Relaxed structures: Y3PdZn2

A uniaxial stress strained Y3PdZn2 along [001]. Positive strain is tensile. The atoms and the rest of the lattice relaxed, so that the only stress is the imposed one.

Y3PdZn2 (P4/mmm), relaxed in PBEsol (Quantum ESPRESSO):
{"group": "P4/mmm", "cell": {"a": 3.508, "c": 10.402}, "sites": [["Pd", "1d", 0.5, 0.5, 0.5], ["Y", "1a", 0, 0, 0], ["Y", "2g", 0, 0, 0.3378], ["Zn", "2h", 0.5, 0.5, 0.1655]]}

Y3PdZn2 (P4/mmm), -2.4% uniaxial strain along [001], relaxed in r2SCAN (VASP):
{"group": "P4/mmm", "cell": {"a": 3.573, "c": 10.323}, "sites": [["Pd", "1d", 0.5, 0.5, 0.5], ["Y", "1a", 0, 0, 0], ["Y", "2g", 0, 0, 0.3372], ["Zn", "2h", 0.5, 0.5, 0.1658]]}

Y3PdZn2 (P4/mmm), -2.4% uniaxial strain along [001], relaxed in PBEsol (Quantum ESPRESSO):
{"group": "P4/mmm", "cell": {"a": 3.536, "c": 10.152}, "sites": [["Pd", "1d", 0.5, 0.5, 0.5], ["Y", "1a", 0, 0, 0], ["Y", "2g", 0, 0, 0.3372], ["Zn", "2h", 0.5, 0.5, 0.1658]]}

Y3PdZn2 (P4/mmm), -1.2% uniaxial strain along [001], relaxed in r2SCAN (VASP):
{"group": "P4/mmm", "cell": {"a": 3.559, "c": 10.45}, "sites": [["Pd", "1d", 0.5, 0.5, 0.5], ["Y", "1a", 0, 0, 0], ["Y", "2g", 0, 0, 0.3375], ["Zn", "2h", 0.5, 0.5, 0.1657]]}

Y3PdZn2 (P4/mmm), -1.2% uniaxial strain along [001], relaxed in PBEsol (Quantum ESPRESSO):
{"group": "P4/mmm", "cell": {"a": 3.522, "c": 10.277}, "sites": [["Pd", "1d", 0.5, 0.5, 0.5], ["Y", "1a", 0, 0, 0], ["Y", "2g", 0, 0, 0.3375], ["Zn", "2h", 0.5, 0.5, 0.1656]]}

Y3PdZn2 (P4/mmm), +1.2% uniaxial strain along [001], relaxed in r2SCAN (VASP):
{"group": "P4/mmm", "cell": {"a": 3.533, "c": 10.703}, "sites": [["Pd", "1d", 0.5, 0.5, 0.5], ["Y", "1a", 0, 0, 0], ["Y", "2g", 0, 0, 0.3382], ["Zn", "2h", 0.5, 0.5, 0.1658]]}

Y3PdZn2 (P4/mmm), +1.2% uniaxial strain along [001], relaxed in PBEsol (Quantum ESPRESSO):
{"group": "P4/mmm", "cell": {"a": 3.495, "c": 10.526}, "sites": [["Pd", "1d", 0.5, 0.5, 0.5], ["Y", "1a", 0, 0, 0], ["Y", "2g", 0, 0, 0.338], ["Zn", "2h", 0.5, 0.5, 0.1654]]}

Y3PdZn2 (P4/mmm), +2.4% uniaxial strain along [001], relaxed in r2SCAN (VASP):
{"group": "P4/mmm", "cell": {"a": 3.521, "c": 10.83}, "sites": [["Pd", "1d", 0.5, 0.5, 0.5], ["Y", "1a", 0, 0, 0], ["Y", "2g", 0, 0, 0.3386], ["Zn", "2h", 0.5, 0.5, 0.1655]]}

Y3PdZn2 (P4/mmm), +2.4% uniaxial strain along [001], relaxed in PBEsol (Quantum ESPRESSO):
{"group": "P4/mmm", "cell": {"a": 3.482, "c": 10.651}, "sites": [["Pd", "1d", 0.5, 0.5, 0.5], ["Y", "1a", 0, 0, 0], ["Y", "2g", 0, 0, 0.3383], ["Zn", "2h", 0.5, 0.5, 0.1653]]}

Y3PdZn2 (P4/mmm), +2.4% uniaxial strain along [001], other dimensions held, relaxed in r2SCAN (VASP):
{"group": "P4/mmm", "cell": {"a": 3.546, "c": 10.83}, "sites": [["Pd", "1d", 0.5, 0.5, 0.5], ["Y", "1a", 0, 0, 0], ["Y", "2g", 0, 0, 0.3388], ["Zn", "2h", 0.5, 0.5, 0.1656]]}

Y3PdZn2 (P4/mmm), +2.4% uniaxial strain along [001], other dimensions held, relaxed in PBEsol (Quantum ESPRESSO):
{"group": "P4/mmm", "cell": {"a": 3.508, "c": 10.651}, "sites": [["Pd", "1d", 0.5, 0.5, 0.5], ["Y", "1a", 0, 0, 0], ["Y", "2g", 0, 0, 0.3387], ["Zn", "2h", 0.5, 0.5, 0.1656]]}
